Relaxed structures: Sr2Lu2O5

In Sr2Lu2O5, every Lu atom was replaced by Sc or Y. Each began in the structure of Sr2Lu2O5, and the atoms and the lattice relaxed within its symmetry.

Sr2Sc2O5 (P4/mmm), held on the lattice of Sr2Lu2O5, relaxed in HSE06:
{"group": "P4/mmm", "cell": {"a": 4.245, "c": 8.053}, "sites": [["O", "1c", 0.5, 0.5, 0], ["O", "4i", 0, 0.5, 0.2854], ["Sc", "2h", 0.5, 0.5, 0.2442], ["Sr", "1a", 0, 0, 0], ["Sr", "1b", 0, 0, 0.5]]}

Sr2Sc2O5 (P4/mmm), held on the lattice of Sr2Lu2O5, relaxed in PBEsol:
{"group": "P4/mmm", "cell": {"a": 4.217, "c": 7.97}, "sites": [["O", "1c", 0.5, 0.5, 0], ["O", "4i", 0, 0.5, 0.2871], ["Sc", "2h", 0.5, 0.5, 0.2462], ["Sr", "1a", 0, 0, 0], ["Sr", "1b", 0, 0, 0.5]]}

Sr2Sc2O5 (P4/mmm), held on the lattice of Sr2Lu2O5, relaxed in r2SCAN:
{"group": "P4/mmm", "cell": {"a": 4.239, "c": 8.009}, "sites": [["O", "1c", 0.5, 0.5, 0], ["O", "4i", 0, 0.5, 0.2863], ["Sc", "2h", 0.5, 0.5, 0.2457], ["Sr", "1a", 0, 0, 0], ["Sr", "1b", 0, 0, 0.5]]}
